Relaxed structures: Ba3ZrRu2O9

In Ba3ZrRu2O9, one O atom in 18 (next to 2 Ru) was replaced by P, S or Cl. All runs used one cell of 30 atoms, in which the atoms and the lattice relaxed.

Ba3ZrRu2O9 (P63/mmc), relaxed in r2SCAN+D3(BJ)-ATM:
{"group": "P6_3/mmc", "cell": {"a": 5.784, "c": 14.268}, "sites": [["Ba", "2b", 0, 0, 0.25], ["Ba", "4f", "1/3", "2/3", 0.0928], ["O", "6h", 0.0202, 0.5101, 0.75], ["O", "12k", 0.1704, 0.3407, 0.5835], ["Ru", "4f", "1/3", "2/3", 0.6635], ["Zr", "2a", 0, 0, 0]]}

Ba3ZrRu2O9 (P63/mmc), relaxed in HSEsol:
{"group": "P6_3/mmc", "cell": {"a": 5.722, "c": 14.121}, "sites": [["Ba", "2b", 0, 0, 0.25], ["Ba", "4f", "1/3", "2/3", 0.0923], ["O", "6h", 0.0216, 0.5108, 0.75], ["O", "12k", 0.1707, 0.3413, 0.5838], ["Ru", "4f", "1/3", "2/3", 0.6641], ["Zr", "2a", 0, 0, 0]]}

P substituting for O (next to 2 Ru) in Ba3ZrRu2O9 (P63/mmc), 1 in 18, relaxed in r2SCAN:
{"group": "Amm2", "cell": {"a": 14.526, "b": 5.854, "c": 10.121}, "sites": [["Ba", "2a", 0, 0, 0.9996], ["Ba", "2b", 0.5, 0, 0.9943], ["Ba", "4c", 0.1567, 0, 0.3339], ["Ba", "4c", 0.3212, 0, 0.6747], ["O", "2a", 0, 0, 0.5106], ["O", "4c", 0.1611, 0, 0.8304], ["O", "4c", 0.3325, 0, 0.1618], ["O", "4d", 0, 0.2323, 0.7418], ["O", "4e", 0.5, 0.2261, 0.2595], ["O", "8f", 0.1647, 0.2445, 0.5861], ["O", "8f", 0.325, 0.2452, 0.4067], ["P", "2b", 0.5, 0, 0.5167], ["Ru", "4c", 0.0848, 0, 0.6659], ["Ru", "4c", 0.4127, 0, 0.3357], ["Zr", "4c", 0.2488, 0, 0]]}

P substituting for O (next to 2 Ru) in Ba3ZrRu2O9 (P63/mmc), 1 in 18, relaxed in PBEsol:
{"group": "Amm2", "cell": {"a": 14.462, "b": 5.793, "c": 10.025}, "sites": [["Ba", "2a", 0, 0, 0.9995], ["Ba", "2b", 0.5, 0, 0.9943], ["Ba", "4c", 0.1563, 0, 0.3338], ["Ba", "4c", 0.3211, 0, 0.674], ["O", "2a", 0, 0, 0.5093], ["O", "4c", 0.1611, 0, 0.8304], ["O", "4c", 0.3335, 0, 0.1615], ["O", "4d", 0, 0.2338, 0.7422], ["O", "4e", 0.5, 0.2281, 0.2605], ["O", "8f", 0.165, 0.244, 0.5864], ["O", "8f", 0.3246, 0.2435, 0.406], ["P", "2b", 0.5, 0, 0.5202], ["Ru", "4c", 0.0852, 0, 0.6658], ["Ru", "4c", 0.4122, 0, 0.3358], ["Zr", "4c", 0.2488, 0, 0.9996]]}

P substituting for O (next to 2 Ru) in Ba3ZrRu2O9 (P63/mmc), 1 in 18, relaxed in r2SCAN+D3(BJ)-ATM:
{"group": "Amm2", "cell": {"a": 14.499, "b": 5.838, "c": 10.092}, "sites": [["Ba", "2a", 0, 0, 0.9997], ["Ba", "2b", 0.5, 0, 0.994], ["Ba", "4c", 0.1564, 0, 0.3339], ["Ba", "4c", 0.3215, 0, 0.6746], ["O", "2a", 0, 0, 0.5101], ["O", "4c", 0.1611, 0, 0.8306], ["O", "4c", 0.3327, 0, 0.1619], ["O", "4d", 0, 0.2332, 0.7421], ["O", "4e", 0.5, 0.2269, 0.2591], ["O", "8f", 0.1647, 0.2444, 0.5862], ["O", "8f", 0.3251, 0.245, 0.4067], ["P", "2b", 0.5, 0, 0.517], ["Ru", "4c", 0.0848, 0, 0.666], ["Ru", "4c", 0.4127, 0, 0.3355], ["Zr", "4c", 0.2488, 0, 0]]}

P substituting for O (next to 2 Ru) in Ba3ZrRu2O9 (P63/mmc), 1 in 18, relaxed in HSE06:
{"group": "Amm2", "cell": {"a": 14.477, "b": 5.878, "c": 10.006}, "sites": [["Ba", "2a", 0, 0, 0.0007], ["Ba", "2b", 0.5, 0, 0.9879], ["Ba", "4c", 0.159, 0, 0.3348], ["Ba", "4c", 0.3185, 0, 0.6736], ["O", "2a", 0, 0, 0.5145], ["O", "4c", 0.1602, 0, 0.8305], ["O", "4c", 0.3306, 0, 0.1672], ["O", "4d", 0, 0.2425, 0.7298], ["O", "4e", 0.5, 0.2198, 0.2549], ["O", "8f", 0.1655, 0.246, 0.5883], ["O", "8f", 0.3269, 0.2482, 0.4094], ["P", "2b", 0.5, 0, 0.5163], ["Ru", "4c", 0.0834, 0, 0.6666], ["Ru", "4c", 0.4136, 0, 0.3355], ["Zr", "4c", 0.2487, 0, 0.0021]]}

S substituting for O (next to 2 Ru) in Ba3ZrRu2O9 (P63/mmc), 1 in 18, relaxed in r2SCAN:
{"group": "Amm2", "cell": {"a": 14.441, "b": 5.846, "c": 10.144}, "sites": [["Ba", "2a", 0, 0, 0.006], ["Ba", "2b", 0.5, 0, 0.9996], ["Ba", "4c", 0.1756, 0, 0.3258], ["Ba", "4c", 0.3443, 0, 0.6656], ["O", "2b", 0.5, 0, 0.4887], ["O", "4c", 0.1646, 0, 0.8383], ["O", "4c", 0.3382, 0, 0.1681], ["O", "4d", 0, 0.2265, 0.7412], ["O", "4e", 0.5, 0.2333, 0.2575], ["O", "8f", 0.174, 0.244, 0.5939], ["O", "8f", 0.3341, 0.245, 0.413], ["Ru", "4c", 0.0883, 0, 0.6683], ["Ru", "4c", 0.4147, 0, 0.3332], ["S", "2a", 0, 0, 0.4819], ["Zr", "4c", 0.2509, 0, 0.0003]]}

S substituting for O (next to 2 Ru) in Ba3ZrRu2O9 (P63/mmc), 1 in 18, relaxed in PBEsol:
{"group": "Amm2", "cell": {"a": 14.378, "b": 5.792, "c": 10.043}, "sites": [["Ba", "2a", 0, 0, 0.0071], ["Ba", "2b", 0.5, 0, 0.9995], ["Ba", "4c", 0.1756, 0, 0.3263], ["Ba", "4c", 0.3448, 0, 0.6654], ["O", "2b", 0.5, 0, 0.4898], ["O", "4c", 0.1642, 0, 0.838], ["O", "4c", 0.3381, 0, 0.1682], ["O", "4d", 0, 0.2287, 0.741], ["O", "4e", 0.5, 0.2348, 0.2571], ["O", "8f", 0.1742, 0.243, 0.5942], ["O", "8f", 0.3339, 0.2444, 0.4126], ["Ru", "4c", 0.0887, 0, 0.6682], ["Ru", "4c", 0.4143, 0, 0.3332], ["S", "2a", 0, 0, 0.4804], ["Zr", "4c", 0.2509, 0, 0.0004]]}

S substituting for O (next to 2 Ru) in Ba3ZrRu2O9 (P63/mmc), 1 in 18, relaxed in r2SCAN+D3(BJ)-ATM:
{"group": "Amm2", "cell": {"a": 14.415, "b": 5.831, "c": 10.117}, "sites": [["Ba", "2a", 0, 0, 0.0063], ["Ba", "2b", 0.5, 0, 0.9995], ["Ba", "4c", 0.1754, 0, 0.3259], ["Ba", "4c", 0.3445, 0, 0.6656], ["O", "2b", 0.5, 0, 0.4892], ["O", "4c", 0.1645, 0, 0.8382], ["O", "4c", 0.3382, 0, 0.168], ["O", "4d", 0, 0.2274, 0.7414], ["O", "4e", 0.5, 0.2341, 0.2572], ["O", "8f", 0.174, 0.2438, 0.5939], ["O", "8f", 0.3341, 0.245, 0.4129], ["Ru", "4c", 0.0883, 0, 0.6684], ["Ru", "4c", 0.4147, 0, 0.3332], ["S", "2a", 0, 0, 0.4816], ["Zr", "4c", 0.2509, 0, 0.0003]]}

Cl substituting for O (next to 2 Ru) in Ba3ZrRu2O9 (P63/mmc), 1 in 18, relaxed in r2SCAN:
{"group": "Amm2", "cell": {"a": 14.41, "b": 5.837, "c": 10.165}, "sites": [["Ba", "2a", 0, 0, 0.0069], ["Ba", "2b", 0.5, 0, 0.9985], ["Ba", "4c", 0.1768, 0, 0.3241], ["Ba", "4c", 0.3463, 0, 0.6646], ["Cl", "2a", 0, 0, 0.4776], ["O", "2b", 0.5, 0, 0.4883], ["O", "4c", 0.1633, 0, 0.8379], ["O", "4c", 0.3368, 0, 0.1667], ["O", "4d", 0, 0.2243, 0.7505], ["O", "4e", 0.5, 0.234, 0.2556], ["O", "8f", 0.1713, 0.2444, 0.5922], ["O", "8f", 0.3332, 0.2454, 0.4124], ["Ru", "4c", 0.0888, 0, 0.6734], ["Ru", "4c", 0.4147, 0, 0.3323], ["Zr", "4c", 0.2512, 0, 0]]}

Cl substituting for O (next to 2 Ru) in Ba3ZrRu2O9 (P63/mmc), 1 in 18, relaxed in PBEsol:
{"group": "Amm2", "cell": {"a": 14.351, "b": 5.783, "c": 10.058}, "sites": [["Ba", "2a", 0, 0, 0.0084], ["Ba", "2b", 0.5, 0, 0.9983], ["Ba", "4c", 0.1769, 0, 0.3246], ["Ba", "4c", 0.3469, 0, 0.6646], ["Cl", "2a", 0, 0, 0.4777], ["O", "2b", 0.5, 0, 0.4892], ["O", "4c", 0.164, 0, 0.8367], ["O", "4c", 0.3367, 0, 0.1673], ["O", "4d", 0, 0.2254, 0.751], ["O", "4e", 0.5, 0.2355, 0.2551], ["O", "8f", 0.1714, 0.244, 0.5919], ["O", "8f", 0.3333, 0.2446, 0.4121], ["Ru", "4c", 0.0893, 0, 0.6732], ["Ru", "4c", 0.4143, 0, 0.3323], ["Zr", "4c", 0.2511, 0, 0.0001]]}

Cl substituting for O (next to 2 Ru) in Ba3ZrRu2O9 (P63/mmc), 1 in 18, relaxed in r2SCAN+D3(BJ)-ATM:
{"group": "Amm2", "cell": {"a": 14.383, "b": 5.821, "c": 10.14}, "sites": [["Ba", "2a", 0, 0, 0.0073], ["Ba", "2b", 0.5, 0, 0.9985], ["Ba", "4c", 0.1766, 0, 0.3241], ["Ba", "4c", 0.3463, 0, 0.6646], ["Cl", "2a", 0, 0, 0.4774], ["O", "2b", 0.5, 0, 0.4888], ["O", "4c", 0.1633, 0, 0.8379], ["O", "4c", 0.3368, 0, 0.1667], ["O", "4d", 0, 0.2252, 0.7507], ["O", "4e", 0.5, 0.2346, 0.2553], ["O", "8f", 0.1713, 0.2442, 0.5922], ["O", "8f", 0.3332, 0.2454, 0.4124], ["Ru", "4c", 0.0888, 0, 0.6734], ["Ru", "4c", 0.4147, 0, 0.3323], ["Zr", "4c", 0.2511, 0, 0]]}

Cl substituting for O (next to 2 Ru) in Ba3ZrRu2O9 (P63/mmc), 1 in 18, relaxed in HSE06:
{"group": "Amm2", "cell": {"a": 14.327, "b": 5.797, "c": 10.198}, "sites": [["Ba", "2a", 0, 0, 0.0029], ["Ba", "2b", 0.5, 0, 0.0043], ["Ba", "4c", 0.1769, 0, 0.3222], ["Ba", "4c", 0.3433, 0, 0.6646], ["Cl", "2a", 0, 0, 0.478], ["O", "2b", 0.5, 0, 0.4922], ["O", "4c", 0.1636, 0, 0.8377], ["O", "4c", 0.336, 0, 0.1661], ["O", "4d", 0, 0.2238, 0.7499], ["O", "4e", 0.5, 0.2201, 0.2522], ["O", "8f", 0.1708, 0.2445, 0.592], ["O", "8f", 0.3337, 0.2429, 0.4136], ["Ru", "4c", 0.0876, 0, 0.6726], ["Ru", "4c", 0.4155, 0, 0.3341], ["Zr", "4c", 0.2504, 0, 0.0006]]}

Cl substituting for O (next to 2 Ru) in Ba3ZrRu2O9 (P63/mmc), 1 in 18, relaxed in HSEsol:
{"group": "Amm2", "cell": {"a": 14.231, "b": 5.79, "c": 9.996}, "sites": [["Ba", "2a", 0, 0, 0.0048], ["Ba", "2b", 0.5, 0, 0.9981], ["Ba", "4c", 0.1764, 0, 0.3238], ["Ba", "4c", 0.3423, 0, 0.6643], ["Cl", "2a", 0, 0, 0.4765], ["O", "2b", 0.5, 0, 0.4844], ["O", "4c", 0.1628, 0, 0.8379], ["O", "4c", 0.3393, 0, 0.1672], ["O", "4d", 0, 0.2255, 0.7496], ["O", "4e", 0.5, 0.2458, 0.2699], ["O", "8f", 0.1722, 0.2441, 0.5925], ["O", "8f", 0.3328, 0.2464, 0.4091], ["Ru", "4c", 0.0875, 0, 0.6719], ["Ru", "4c", 0.4157, 0, 0.3321], ["Zr", "4c", 0.2501, 0, 0.9982]]}
